Relaxed structures: Ru2IrAg

The amount of Pd in Ru2IrAg was varied, by putting it in place of one Ru atom in cells of 32, 16 and 8 atoms. In each cell the atoms and the lattice relaxed.

Pd substituting for Ru in Ru2IrAg (Pmmm), 6.25% Pd, relaxed in PBE (VASP):
{"group": "Fmm2", "cell": {"a": 10.899, "b": 15.559, "c": 11.294}, "sites": [["Ag", "16e", 0.1247, 0.1254, 0.0003], ["Ag", "16e", 0.1257, 0.1257, 0.5003], ["Ir", "16e", 0.1253, 0.1251, 0.2504], ["Ir", "16e", 0.1263, 0.126, 0.7534], ["Pd", "4a", 0, 0, 0.6246], ["Ru", "4a", 0, 0, 0.1361], ["Ru", "4a", 0, 0, 0.3613], ["Ru", "4a", 0, 0, 0.8634], ["Ru", "8b", 0.25, 0.25, 0.1358], ["Ru", "8b", 0.25, 0.25, 0.3622], ["Ru", "8c", 0, 0.2493, 0.6368], ["Ru", "8c", 0, 0.2496, 0.8645], ["Ru", "8d", 0.2441, 0, 0.1353], ["Ru", "8d", 0.2488, 0, 0.3641]]}

Pd substituting for Ru in Ru2IrAg (Pmmm), 12.5% Pd, relaxed in PBE (VASP):
{"group": "Fmm2", "cell": {"a": 7.762, "b": 10.937, "c": 11.307}, "sites": [["Ag", "16e", 0.2493, 0.1254, 0.9995], ["Ir", "16e", 0.2494, 0.1266, 0.7463], ["Pd", "4a", 0, 0, 0.3749], ["Ru", "4a", 0, 0, 0.1359], ["Ru", "4a", 0, 0, 0.6381], ["Ru", "4a", 0, 0, 0.863], ["Ru", "8c", 0, 0.2434, 0.865], ["Ru", "8c", 0, 0.2484, 0.6375]]}

Pd substituting for Ru in Ru2IrAg (Pmmm), 25% Pd, relaxed in PBE (VASP):
8
Lattice="-2.7501 3.8586 0 -2.7501 -3.8586 0 2.7501 0 5.681" pbc="T T T"
Ru 0 0 1.547
Ru -2.75 0 1.589
Ir -1.375 -1.929 2.765
Ir -1.375 1.929 2.765
Ru -2.75 0 4.154
Pd 0 0 4.249
Ag -1.375 -1.929 5.668
Ag -1.375 1.929 5.668
